Relaxed structures: MgCd2ZnO4

One point defect at a time was put into MgCd2ZnO4: O vacancy (next to 1 Cd and 3 Mg); O vacancy (next to 4 Cd); Cd-on-Mg antisite. The perfect cell has 32 atoms. Its lattice was held, and the atoms relaxed.

MgCd2ZnO4 (P3m1), relaxed in PBEsol (GPAW):
{"group": "P3m1", "cell": {"a": 3.389, "c": 11.171}, "sites": [["Cd", "1a", 0, 0, 0.7418], ["Cd", "1b", "1/3", "2/3", 0.0168], ["Mg", "1a", 0, 0, 0.2621], ["O", "1a", 0, 0, 0.4383], ["O", "1a", 0, 0, 0.9364], ["O", "1b", "1/3", "2/3", 0.2133], ["O", "1b", "1/3", "2/3", 0.663], ["Zn", "1b", "1/3", "2/3", 0.4891]]}

A neutral O vacancy (next to 1 Cd and 3 Mg) in MgCd2ZnO4 (P3m1), 32-atom cell, relaxed in PBEsol (GPAW):
{"group": "P3m1", "cell": {"a": 6.779, "c": 11.171}, "sites": [["Cd", "1a", 0, 0, 0.0505], ["Cd", "1c", "2/3", "1/3", 0.7363], ["Cd", "3d", 0.0002, 0.5001, 0.0108], ["Cd", "3d", 0.1643, 0.3285, 0.7471], ["Mg", "1c", "2/3", "1/3", 0.2614], ["Mg", "3d", 0.1751, 0.3502, 0.2582], ["O", "1a", 0, 0, 0.66], ["O", "1c", "2/3", "1/3", 0.4382], ["O", "1c", "2/3", "1/3", 0.9314], ["O", "3d", 0.0062, 0.5031, 0.6632], ["O", "3d", 0.1582, 0.3163, 0.9414], ["O", "3d", 0.166, 0.3319, 0.4329], ["O", "3d", 0.5007, 0.0014, 0.2109], ["Zn", "1a", 0, 0, 0.4877], ["Zn", "3d", 0.0004, 0.5002, 0.4898]]}

A neutral O vacancy (next to 4 Cd) in MgCd2ZnO4 (P3m1), 32-atom cell, relaxed in PBEsol (GPAW):
{"group": "P3m1", "cell": {"a": 6.779, "c": 11.171}, "sites": [["Cd", "1a", 0, 0, 0.7646], ["Cd", "1b", "1/3", "2/3", 0.0173], ["Cd", "3d", 0.0005, 0.5002, 0.7438], ["Cd", "3d", 0.2931, 0.1466, 0.0055], ["Mg", "1a", 0, 0, 0.2592], ["Mg", "3d", 0.5015, 0.003, 0.2585], ["O", "1a", 0, 0, 0.4372], ["O", "1b", "1/3", "2/3", 0.2139], ["O", "1b", "1/3", "2/3", 0.6629], ["O", "3d", 0.3222, 0.1611, 0.6693], ["O", "3d", 0.3317, 0.1658, 0.2056], ["O", "3d", 0.5015, 0.003, 0.4382], ["O", "3d", 0.504, 0.0079, 0.9413], ["Zn", "1b", "1/3", "2/3", 0.4872], ["Zn", "3d", 0.3303, 0.1652, 0.4924]]}

A neutral Cd-on-Mg antisite in MgCd2ZnO4 (P3m1), 32-atom cell, relaxed in PBEsol (GPAW):
{"group": "P3m1", "cell": {"a": 6.779, "c": 11.171}, "sites": [["Cd", "1a", 0, 0, 0.2602], ["Cd", "1a", 0, 0, 0.7391], ["Cd", "1b", "1/3", "2/3", 0.0205], ["Cd", "3d", 0.0037, 0.5018, 0.7428], ["Cd", "3d", 0.3344, 0.1672, 0.0123], ["Mg", "3d", 0.5003, 0.0005, 0.2623], ["O", "1a", 0, 0, 0.454], ["O", "1a", 0, 0, 0.9342], ["O", "1b", "1/3", "2/3", 0.2162], ["O", "1b", "1/3", "2/3", 0.6606], ["O", "3d", 0.0049, 0.5024, 0.9357], ["O", "3d", 0.3368, 0.1684, 0.6656], ["O", "3d", 0.3569, 0.1784, 0.207], ["O", "3d", 0.5005, 0.001, 0.4387], ["Zn", "1b", "1/3", "2/3", 0.4875], ["Zn", "3d", 0.3381, 0.169, 0.4923]]}
